Crystal record: Hf4VC5 (R-3m)

This crystal was modelled from Ta4VC5 (R-3m; itself made from TaC by substitution) by replacing Ta by Hf.

How was it computed?
We optimised the atoms and lattice with plane-wave PBEsol, keeping the symmetry. For comparison we relaxed it with the machine-learned potential PET-OMAD-S and r2SCAN.

Computing times, on virtual CPUs of a shared Intel Xeon (Granite Rapids) server
Method | k-points | One run
PBEsol | 11×11×11 | 4.8 min on 1 CPU
r2SCAN | 11×11×11 | 2.4 min on 2 CPUs
PET-OMAD-S | n/a | under 1 s on 1 CPU
One run is the wall time to compute the 10-atom cell from scratch, at fixed geometry with those k-points, plus any analysis of its bands, orbitals and charges, which differs between methods.

The density of states is a broadened average over interpolated bands, and can be 20% or more from the value at the Fermi level itself. The formation energy's elemental references include diamond-cubic C.

Where are the atoms?
{"space_group": "R-3m (No. 166, hexagonal axes)", "abc_angstrom": [3.2, 3.2, 38.932], "angles": [90, 90, 120], "sites": [["C", "6c", 0, 0, 0.0977], ["C", "3b", 0, 0, 0.5], ["C", "6c", 0, 0, 0.3043], ["V", "3a", 0, 0, 0], ["Hf", "6c", 0, 0, 0.3965], ["Hf", "6c", 0, 0, 0.2012]]}

What does the calculation predict?
Formation energy (eV/atom): PBEsol gives −0.855, PET-OMAD-S gives −0.875, r2SCAN gives −0.972
Volume per atom (Å³): PBEsol gives 11.51, PET-OMAD-S gives 11.49, r2SCAN gives 11.76
Bulk modulus (GPa): PET-OMAD-S gives 244
Density of states at E_F (states/eV per atom): PBEsol gives 0.29, r2SCAN gives 0.25

It has no band gap in PBEsol, and the states at the Fermi level are mainly V d and C p.

What is known of its stability?
At 0 K, PET-OMAD-S finds no imaginary vibration in a supercell of 40 atoms.